Relaxed structures: V6AlGe

One point defect at a time was put into V6AlGe: Ge-on-Al antisite; Ge vacancy; V-on-Ge antisite. The perfect cell has 32 atoms. Its lattice was held, and the atoms relaxed.

A neutral Ge-on-Al antisite in V6AlGe (Pm-3), 32-atom cell, spin-polarized, relaxed in r2SCAN:
{"group": "Im-3", "cell": {"a": 9.519}, "sites": [["Al", "6b", 0, 0, 0.5], ["Ge", "2a", 0, 0, 0], ["Ge", "8c", 0.25, 0.25, 0.25], ["V", "24g", 0, 0.2487, 0.1252], ["V", "24g", 0, 0.2504, 0.375]]}

A neutral Ge-on-Al antisite in V6AlGe (Pm-3), 32-atom cell, spin-polarized, relaxed in PBEsol:
{"group": "Im-3", "cell": {"a": 9.456}, "sites": [["Al", "6b", 0, 0, 0.5], ["Ge", "2a", 0, 0, 0], ["Ge", "8c", 0.25, 0.25, 0.25], ["V", "24g", 0, 0.2477, 0.1257], ["V", "24g", 0, 0.2508, 0.3747]]}

A neutral Ge vacancy in V6AlGe (Pm-3), 32-atom cell, spin-polarized, relaxed in r2SCAN:
{"group": "Im-3", "cell": {"a": 9.519}, "sites": [["Al", "8c", 0.25, 0.25, 0.25], ["Ge", "6b", 0, 0, 0.5], ["V", "24g", 0, 0.1245, 0.2522], ["V", "24g", 0, 0.373, 0.2501]]}

A neutral Ge vacancy in V6AlGe (Pm-3), 32-atom cell, spin-polarized, relaxed in PBEsol:
{"group": "Im-3", "cell": {"a": 9.456}, "sites": [["Al", "8c", 0.25, 0.25, 0.25], ["Ge", "6b", 0, 0, 0.5], ["V", "24g", 0, 0.1218, 0.2529], ["V", "24g", 0, 0.3721, 0.2495]]}

A neutral V-on-Ge antisite in V6AlGe (Pm-3), 32-atom cell, spin-polarized, relaxed in r2SCAN:
{"group": "Im-3", "cell": {"a": 9.519}, "sites": [["Al", "8c", 0.25, 0.25, 0.25], ["Ge", "6b", 0, 0, 0.5], ["V", "2a", 0, 0, 0], ["V", "24g", 0, 0.1233, 0.2488], ["V", "24g", 0, 0.3773, 0.2489]]}

A neutral V-on-Ge antisite in V6AlGe (Pm-3), 32-atom cell, spin-polarized, relaxed in PBEsol:
{"group": "Im-3", "cell": {"a": 9.456}, "sites": [["Al", "8c", 0.25, 0.25, 0.25], ["Ge", "6b", 0, 0, 0.5], ["V", "2a", 0, 0, 0], ["V", "24g", 0, 0.1233, 0.2488], ["V", "24g", 0, 0.3772, 0.249]]}
